Relaxed structures: In2GaAlO6

In In2GaAlO6, every In atom was replaced by Sc, Gd or Lu. Each began in the structure of In2GaAlO6, and the atoms and the lattice relaxed within its symmetry.

Gd2GaAlO6 (Cm), spin-polarized, relaxed in PBEsol (VASP):
{"group": "Cm", "cell": {"a": 12.763, "b": 3.633, "c": 5.721, "beta": 93.36}, "sites": [["Al", "2a", 0.07, 0, 0.8207], ["Ga", "2a", 0.429, 0.5, 0.1758], ["Gd", "2a", 0.1365, 0.5, 0.3839], ["Gd", "2a", 0.3615, 0, 0.6182], ["O", "2a", 0.0459, 0.5, 0.7295], ["O", "2a", 0.0955, 0, 0.1318], ["O", "2a", 0.1819, 0, 0.6311], ["O", "2a", 0.3139, 0.5, 0.3736], ["O", "2a", 0.4107, 0.5, 0.8534], ["O", "2a", 0.4552, 0, 0.2821]]}

Lu2GaAlO6 (Cm), relaxed in PBEsol (VASP):
{"group": "Cm", "cell": {"a": 12.95, "b": 3.25, "c": 5.991, "beta": 100.61}, "sites": [["Al", "2a", 0.4091, 0.5, 0.2082], ["Ga", "2a", 0.091, 0, 0.7936], ["Lu", "2a", 0.1506, 0.5, 0.3137], ["Lu", "2a", 0.3484, 0, 0.6891], ["O", "2a", 0.0183, 0.5, 0.7418], ["O", "2a", 0.154, 0, 0.0902], ["O", "2a", 0.1739, 0, 0.5723], ["O", "2a", 0.3288, 0.5, 0.4226], ["O", "2a", 0.3492, 0.5, 0.9188], ["O", "2a", 0.4769, 0, 0.2497]]}
